Relaxed structures: CsUAgSe3

Films of CsUAgSe3 with (110) faces were cut to different thicknesses. Each has the bulk's composition, and bare surfaces. The in-plane lattice was held at the bulk's, and all atoms relaxed.

The (110) surface of CsUAgSe3 (Cmcm), 4.0 Å film, spin-polarized, relaxed in PBEsol:
12
Lattice="10.6673 0 0 0 8.118 0 0 0 16.7057" pbc="T T F"
Se 0.342 6.859 7.058
Se 4.992 6.859 7.058
Ag 2.667 7.707 7.074
Cs 8.001 5.211 7.289
Se 2.667 1.842 8.262
Se 8.001 0.299 8.444
U 0 1.07 8.353
U 5.334 1.07 8.353
Cs 2.667 5.047 9.417
Ag 8.001 2.552 9.632
Se 5.675 3.399 9.648
Se 10.326 3.399 9.648

The (110) surface of CsUAgSe3 (Cmcm), 8.1 Å film, spin-polarized, relaxed in PBEsol:
24
Lattice="10.6673 0 0 0 8.118 0 0 0 20.7348" pbc="T T F"
Ag 2.667 7.664 7.029
Cs 8.001 5.083 7.091
Se 0.346 6.775 7.095
Se 4.987 6.775 7.095
Se 2.667 1.914 8.055
Se 8.001 0.472 8.165
U 0.068 0.883 8.549
U 5.266 0.883 8.549
Cs 2.667 5.139 9.509
Se 5.786 3.448 9.7
Se 10.215 3.448 9.7
Ag 8.001 2.162 10.155
Ag 2.667 1.049 10.579
Se 0.452 7.881 11.035
Se 4.881 7.881 11.035
Cs 8.001 6.19 11.226
U 5.401 2.328 12.186
U 10.6 2.328 12.186
Se 2.667 2.738 12.57
Se 8.001 1.297 12.68
Se 5.68 4.553 13.64
Se 10.321 4.553 13.64
Cs 2.667 6.245 13.644
Ag 8.001 3.665 13.705

The (110) surface of CsUAgSe3 (Cmcm), 12.1 Å film, spin-polarized, relaxed in PBEsol:
36
Lattice="10.6673 0 0 0 8.118 0 0 0 24.764" pbc="T T F"
Ag 2.667 7.694 6.938
Se 0.332 6.825 6.989
Se 5.002 6.825 6.989
Cs 8.001 5.066 7.087
Se 2.667 1.9 8.043
Se 8.001 0.404 8.221
U 0.062 0.875 8.537
U 5.271 0.875 8.537
Cs 2.667 5.144 9.308
Se 5.74 3.347 9.842
Se 10.261 3.347 9.842
Ag 8.001 2.158 10.163
Ag 2.667 0.985 10.559
Se 0.463 7.815 10.99
Se 4.871 7.815 10.99
Cs 8.001 6.043 11.182
Se 2.667 3.058 12.151
U 0 2.141 12.382
U 5.334 2.141 12.382
Se 8.001 1.223 12.613
Cs 2.667 6.356 13.582
Se 5.796 4.584 13.774
Se 10.205 4.584 13.774
Ag 8.001 3.296 14.205
Ag 2.667 2.123 14.601
Se 0.406 0.934 14.922
Se 4.928 0.934 14.922
Cs 8.001 7.255 15.456
U 5.396 3.406 16.227
U 10.605 3.406 16.227
Se 2.667 3.877 16.543
Se 8.001 2.381 16.721
Cs 2.667 7.333 17.677
Ag 8.001 4.705 17.825
Se 5.666 5.574 17.775
Se 10.335 5.574 17.775
